Computed properties of Cs2PdH2 (I4/mmm)

The starting structure is a calculated one, made by putting other elements into a structure from the Materials Project or the Crystallography Open Database and relaxing it with the learned potential PET-OMat.

Method
HSE06: hybrid DFT (VASP), gave the structure
r2SCAN: meta-GGA DFT (VASP), relaxed for itself
RPA@r2SCAN: random-phase approximation (VASP), at the HSE06 geometry

Computing times, on virtual CPUs of a shared Intel Xeon server
Method | k-points | One run
HSE06 (VASP) | 6×6×6 | not given
r2SCAN (VASP) | 6×6×6 | not given
MS2 (GPAW) | 6×6×6 | 2 min on 4 CPUs
TM (VASP) | 6×6×6 | not given
sX-LDA (VASP) | 4×4×4 | not given
RPA@r2SCAN (VASP) | n/a | not given
One run is the wall time to compute the 5-atom cell from scratch, at fixed geometry with those k-points, plus any analysis of its bands, orbitals and charges, which differs between methods. Semilocal runs correct the energies, forces and stresses of sX-LDA (VASP) for a coarse k-mesh, and a single run's time leaves them out. The RPA's time for a cell covers about twenty starts of its program, on the primitive cell and several k-meshes, which count as one run.

The RPA's numerical error is about 5 meV per atom in a crystal with a clear gap and 15 in one without, or at times three times that, so it doesn't resolve smaller differences.

Properties
Property | Method and value
Band gap (eV) | HSE06 gives 1.99, r2SCAN gives 1.58
Formation energy (eV/atom) | HSE06 gives −0.318, r2SCAN gives −0.310, RPA@r2SCAN gives −0.294
Volume per atom (Å³) | HSE06 gives 27.83, r2SCAN gives 27.09
Harmonic-mean electron mass (m_e) | r2SCAN gives 0.386

Local-orbital LDA in the program SIESTA disagrees on the volume per atom, giving 23.53 Å³. The hybrid sX-LDA in the program VASP disagrees on the volume per atom, giving 24.64 Å³.

Stability
At 0 K, PBEsol in the program Quantum ESPRESSO finds almost no stiffness against one strain, though r2SCAN finds no imaginary vibration at the zone centre.

Structure
data_Cs2PdH2
_symmetry_space_group_name_H-M 'I4/mmm'
_symmetry_Int_Tables_number 139
_cell_length_a 4.543
_cell_length_b 4.543
_cell_length_c 13.481
_cell_angle_alpha 90
_cell_angle_beta 90
_cell_angle_gamma 90
loop_
_atom_site_label
_atom_site_fract_x
_atom_site_fract_y
_atom_site_fract_z
H1 0 0 0.126
Pd1 0 0 0
Cs1 0 0 0.3623